Orthorhombic YAg2GaSi from first principles

This crystal was derived from YAg2Si2 (I4/mmm) by replacing 50% of the Si by Ga in an ordered pattern.

The DFT code relaxed the cell in r2SCAN, with the DFT code's soft PAW datasets, plane waves to 500 eV, Gaussian smearing of 0.1 eV. A copy was also relaxed with PBEsol, the machine-learned potential MACE-MPA-0 and the hybrid HSEsol.

Computing times, on virtual CPUs of a shared AMD EPYC server
Method | k-points | One run
r2SCAN | 9×8×9 | 2.7 min on 2 CPUs
PBEsol | 9×8×9 | 2.2 min on 1 CPU
r2SCAN (second run) | 9×8×9 | 1.7 min on 1 CPU
HSEsol | 9×8×9 | 1.8 min on 16 CPUs
HSE06 | 9×8×9 | 1.9 min on 16 CPUs
MACE-MPA-0 | n/a | under 1 s on 1 CPU
One run is the wall time to compute the 10-atom cell from scratch, at fixed geometry with those k-points, plus any analysis of its bands, orbitals and charges, which differs between methods.

HSEsol tends to make a metal's bands too wide and its moments too large, so a GGA is often nearer to measurement. HSEsol is HSE06's screened hybrid on PBEsol in place of PBE. The density of states is a broadened average over interpolated bands, and can be 20% or more from the value at the Fermi level itself.

data_YAg2GaSi
_symmetry_space_group_name_H-M 'Cmcm'
_symmetry_Int_Tables_number 63
_cell_length_a 5.892
_cell_length_b 10.881
_cell_length_c 5.896
_cell_angle_alpha 90
_cell_angle_beta 90
_cell_angle_gamma 90
loop_
_atom_site_label
_atom_site_fract_x
_atom_site_fract_y
_atom_site_fract_z
Ga1 0 0.3585 0.25
Si1 0 0.1435 0.25
Y1 0 0.7471 0.25
Ag1 0.2451 0 0

At 0 K, r2SCAN finds no imaginary vibration at the zone centre. Its r2SCAN energy of mixing from YAg2Si2 and YAg2Ga2 in the I4/mmm structure is −7 meV/atom.

Method | Formation energy (eV/atom) | Volume per atom (Å³) | Bulk modulus (GPa) | Density of states within 0.4 eV of E_F (states/eV per atom)
r2SCAN | −0.423 | 18.90 | n/a | 0.32
PBEsol | −0.457 | 18.38 | n/a | 0.34
MACE-MPA-0 | −0.390 | 19.39 | 81 | n/a
HSEsol | n/a | 18.45 | n/a | 0.28

It has no band gap in r2SCAN. It has none in HSEsol or HSE06 either.